Computed properties of Hf4GeC2Bi (P-6m2)

The starting structure is a calculated one from the Open Quantum Materials Database.

How was it computed?
r2SCAN: meta-GGA DFT (our DFT code), gave the structure
PBEsol: plane-wave DFT (our DFT code), relaxed for itself
PET-OMAD-S: machine-learned potential, relaxed for itself

Computing times, on virtual CPUs of a shared AMD EPYC server
Method | k-points | One run
r2SCAN (our DFT code) | 13×13×3 | 91 s on 1 CPU
r2SCAN (VASP) | 13×13×3 | not given
PBEsol (our DFT code) | 13×13×3 | 62 s on 1 CPU
r2SCAN+SOC (our DFT code) | 13×13×3 | 91 s on 2 CPUs
HSE06 (our DFT code) | 12×12×3 | 64 s on 12 CPUs
HISS (our DFT code) | 12×12×3 | 54 s on 12 CPUs
PET-OMAD-S | n/a | under 1 s on 1 CPU
One run is the wall time to compute the 8-atom cell from scratch, at fixed geometry with those k-points, plus any analysis of its bands, orbitals and charges, which differs between methods.

The formation energy's elemental references include diamond-cubic C. The density of states is a broadened average over interpolated bands, and can be 20% or more from the value at the Fermi level itself.

Where are the atoms?
data_Hf4GeC2Bi
_symmetry_space_group_name_H-M 'P-6m2'
_symmetry_Int_Tables_number 187
_cell_length_a 3.364
_cell_length_b 3.364
_cell_length_c 13.862
_cell_angle_alpha 90
_cell_angle_beta 90
_cell_angle_gamma 120
loop_
_atom_site_label
_atom_site_fract_x
_atom_site_fract_y
_atom_site_fract_z
C1 0.3333 0.6667 0.2393
Ge1 0.6667 0.3333 0
Hf1 0.6667 0.3333 0.3254
Hf2 0 0 0.1506
Bi1 0 0 0.5

What is known of its stability?
At 0 K, PBEsol finds no imaginary vibration at the zone centre.

What does the calculation predict?
Property | Method and value
Formation energy (eV/atom) | r2SCAN gives −0.785, PBEsol gives −0.768, PET-OMAD-S gives −0.795
Volume per atom (Å³) | r2SCAN gives 16.98, PBEsol gives 16.62, PET-OMAD-S gives 16.63
Bulk modulus (GPa) | PBEsol gives 146, PET-OMAD-S gives 140
Density of states at E_F (states/eV per atom) | r2SCAN gives 0.40, PBEsol gives 0.42
Shear modulus (GPa) | PBEsol gives 83, PET-OMAD-S gives 73

It has no band gap in r2SCAN, and the states at the Fermi level are mainly Hf d. It has none in HSE06 or HISS either.